Relaxed structures: KNa2VSe4

The outermost plane of Se on both faces of a (100) film of KNa2VSe4 was replaced by S or Te. The film has 24 atoms in its cell. They relaxed, at the in-plane lattice that an earlier step gave it.

A (100) film of KNa2VSe4, about 11 Å thick (on the ordered crystal's own axes), relaxed in PBEsol (VASP):
24
Lattice="7.4515 0 0 0 8.2685 0 0 0 23.1239" pbc="T T F"
Se 4.622 1.557 6.408
Se 2.83 6.711 6.408
V 3.726 0 7.753
Na 6.958 1.558 7.979
Na 0.494 6.71 7.979
K 3.726 4.134 8.214
Se 2.111 0.97 9.114
Se 5.34 7.298 9.114
Se 6.07 2.866 10.28
Se 1.381 5.402 10.28
K 0 0 11.562
Na 3.726 1.782 11.562
V 0 4.134 11.562
Na 3.726 6.486 11.562
Se 1.381 2.866 12.844
Se 6.07 5.402 12.844
Se 5.34 0.97 14.01
Se 2.111 7.298 14.01
K 3.726 4.134 14.91
Na 0.494 1.558 15.145
Na 6.958 6.71 15.145
V 3.726 0 15.371
Se 2.83 1.557 16.716
Se 4.622 6.711 16.716

A (100) film of KNa2VSe4, about 11 Å thick (on the ordered crystal's own axes), with S for the outermost Se, relaxed in PBEsol (VASP):
24
Lattice="7.4515 0 0 0 8.2685 0 0 0 23.31" pbc="T T F"
S 4.582 1.491 6.65
S 2.869 6.778 6.65
V 3.726 0 7.874
Na 6.886 1.514 8.089
Na 0.565 6.755 8.089
K 3.726 4.134 8.236
Se 2.094 0.98 9.218
Se 5.358 7.289 9.218
Se 6.065 2.876 10.37
Se 1.386 5.392 10.37
K 0 0 11.655
Na 3.726 1.791 11.655
V 0 4.134 11.655
Na 3.726 6.477 11.655
Se 1.386 2.876 12.94
Se 6.065 5.392 12.94
Se 5.358 0.98 14.092
Se 2.094 7.289 14.092
K 3.726 4.134 15.074
Na 0.565 1.514 15.221
Na 6.886 6.755 15.221
V 3.726 0 15.436
S 2.869 1.491 16.66
S 4.582 6.778 16.66

A (100) film of KNa2VSe4, about 11 Å thick (on the ordered crystal's own axes), with Te for the outermost Se, relaxed in PBEsol (VASP):
24
Lattice="7.4515 0 0 0 8.2685 0 0 0 23.31" pbc="T T F"
Te 4.685 1.665 6.26
Te 2.767 6.604 6.26
V 3.726 0 7.812
Na 7.083 1.637 8.039
Na 0.368 6.632 8.039
K 3.726 4.134 8.434
Se 2.143 0.961 9.196
Se 5.309 7.307 9.196
Se 6.082 2.848 10.375
Se 1.369 5.421 10.375
K 0 0 11.655
Na 3.726 1.769 11.655
V 0 4.134 11.655
Na 3.726 6.499 11.655
Se 1.369 2.848 12.935
Se 6.082 5.421 12.935
Se 5.309 0.961 14.114
Se 2.143 7.307 14.114
K 3.726 4.134 14.876
Na 0.368 1.637 15.271
Na 7.083 6.632 15.271
V 3.726 0 15.498
Te 2.767 1.665 17.05
Te 4.685 6.604 17.05
